Relaxed structures: MnAlSn

Biaxial strain was applied to MnAlSn in the (001) plane. Positive strain is tensile. Indices refer to the conventional cell of the ordered crystal (Pnma). On the tetragonal axes of the simpler crystal in which Al and Sn aren't told apart, (001) is of the type {001}. The atoms and the rest of the lattice relaxed, so that the only stress is the imposed one.

MnAlSn (Pnma), relaxed in HSE06:
{"group": "Pnma", "cell": {"a": 6.508, "b": 3.229, "c": 8.619}, "sites": [["Al", "4c", 0.1045, 0.25, 0.3948], ["Mn", "4c", 0.1235, 0.25, 0.7612], ["Sn", "4c", 0.1498, 0.25, 0.0893]]}

MnAlSn (Pnma), -1.6% biaxial strain in the (001) plane, relaxed in HSE06:
{"group": "Pnma", "cell": {"a": 6.406, "b": 3.177, "c": 8.774}, "sites": [["Al", "4c", 0.1056, 0.25, 0.3908], ["Mn", "4c", 0.1238, 0.25, 0.7636], ["Sn", "4c", 0.1513, 0.25, 0.0896]]}

MnAlSn (Pnma), -1.6% biaxial strain in the (001) plane, relaxed in PBEsol:
{"group": "Pnma", "cell": {"a": 6.395, "b": 3.189, "c": 8.82}, "sites": [["Al", "4c", 0.1063, 0.25, 0.3905], ["Mn", "4c", 0.124, 0.25, 0.7645], ["Sn", "4c", 0.1511, 0.25, 0.0884]]}

MnAlSn (Pnma), -1.6% biaxial strain in the (001) plane, relaxed in r2SCAN:
{"group": "Pnma", "cell": {"a": 6.429, "b": 3.2, "c": 8.795}, "sites": [["Al", "4c", 0.1057, 0.25, 0.392], ["Mn", "4c", 0.1239, 0.25, 0.7634], ["Sn", "4c", 0.1509, 0.25, 0.0888]]}

MnAlSn (Pnma), -0.8% biaxial strain in the (001) plane, relaxed in HSE06:
{"group": "Pnma", "cell": {"a": 6.458, "b": 3.203, "c": 8.694}, "sites": [["Al", "4c", 0.105, 0.25, 0.3928], ["Mn", "4c", 0.1237, 0.25, 0.7624], ["Sn", "4c", 0.1505, 0.25, 0.0894]]}

MnAlSn (Pnma), -0.8% biaxial strain in the (001) plane, relaxed in PBEsol:
{"group": "Pnma", "cell": {"a": 6.447, "b": 3.215, "c": 8.728}, "sites": [["Al", "4c", 0.1061, 0.25, 0.393], ["Mn", "4c", 0.1239, 0.25, 0.7626], ["Sn", "4c", 0.1499, 0.25, 0.0883]]}

MnAlSn (Pnma), -0.8% biaxial strain in the (001) plane, relaxed in r2SCAN:
{"group": "Pnma", "cell": {"a": 6.481, "b": 3.226, "c": 8.711}, "sites": [["Al", "4c", 0.1053, 0.25, 0.3941], ["Mn", "4c", 0.1238, 0.25, 0.7618], ["Sn", "4c", 0.15, 0.25, 0.0886]]}

MnAlSn (Pnma), +0.8% biaxial strain in the (001) plane, relaxed in HSE06:
{"group": "Pnma", "cell": {"a": 6.562, "b": 3.255, "c": 8.544}, "sites": [["Al", "4c", 0.1041, 0.25, 0.3969], ["Mn", "4c", 0.1231, 0.25, 0.7599], ["Sn", "4c", 0.1491, 0.25, 0.0892]]}

MnAlSn (Pnma), +0.8% biaxial strain in the (001) plane, relaxed in PBEsol:
{"group": "Pnma", "cell": {"a": 6.551, "b": 3.267, "c": 8.56}, "sites": [["Al", "4c", 0.1059, 0.25, 0.398], ["Mn", "4c", 0.1234, 0.25, 0.7589], ["Sn", "4c", 0.1478, 0.25, 0.088]]}

MnAlSn (Pnma), +0.8% biaxial strain in the (001) plane, relaxed in r2SCAN:
{"group": "Pnma", "cell": {"a": 6.586, "b": 3.278, "c": 8.554}, "sites": [["Al", "4c", 0.1048, 0.25, 0.3984], ["Mn", "4c", 0.1232, 0.25, 0.7587], ["Sn", "4c", 0.1485, 0.25, 0.0881]]}

MnAlSn (Pnma), +1.6% biaxial strain in the (001) plane, relaxed in HSE06:
{"group": "Pnma", "cell": {"a": 6.614, "b": 3.28, "c": 8.474}, "sites": [["Al", "4c", 0.1037, 0.25, 0.3989], ["Mn", "4c", 0.1227, 0.25, 0.7585], ["Sn", "4c", 0.1484, 0.25, 0.089]]}

MnAlSn (Pnma), +1.6% biaxial strain in the (001) plane, relaxed in PBEsol:
{"group": "Pnma", "cell": {"a": 6.603, "b": 3.293, "c": 8.484}, "sites": [["Al", "4c", 0.1058, 0.25, 0.4003], ["Mn", "4c", 0.1229, 0.25, 0.7572], ["Sn", "4c", 0.1471, 0.25, 0.0878]]}

MnAlSn (Pnma), +1.6% biaxial strain in the (001) plane, relaxed in r2SCAN:
{"group": "Pnma", "cell": {"a": 6.638, "b": 3.304, "c": 8.483}, "sites": [["Al", "4c", 0.1046, 0.25, 0.4005], ["Mn", "4c", 0.1228, 0.25, 0.7572], ["Sn", "4c", 0.148, 0.25, 0.0878]]}

MnAlSn (Pnma), +1.6% biaxial strain in the (001) plane, other dimensions held, relaxed in HSE06:
{"group": "Pnma", "cell": {"a": 6.614, "b": 3.28, "c": 8.615}, "sites": [["Al", "4c", 0.1037, 0.25, 0.3964], ["Mn", "4c", 0.1232, 0.25, 0.76], ["Sn", "4c", 0.1493, 0.25, 0.0894]]}

MnAlSn (Pnma), +1.6% biaxial strain in the (001) plane, other dimensions held, relaxed in PBEsol:
{"group": "Pnma", "cell": {"a": 6.603, "b": 3.293, "c": 8.642}, "sites": [["Al", "4c", 0.1057, 0.25, 0.3972], ["Mn", "4c", 0.1236, 0.25, 0.7591], ["Sn", "4c", 0.1481, 0.25, 0.0881]]}

MnAlSn (Pnma), +1.6% biaxial strain in the (001) plane, other dimensions held, relaxed in r2SCAN:
{"group": "Pnma", "cell": {"a": 6.638, "b": 3.304, "c": 8.631}, "sites": [["Al", "4c", 0.1045, 0.25, 0.3978], ["Mn", "4c", 0.1234, 0.25, 0.7588], ["Sn", "4c", 0.1488, 0.25, 0.0882]]}
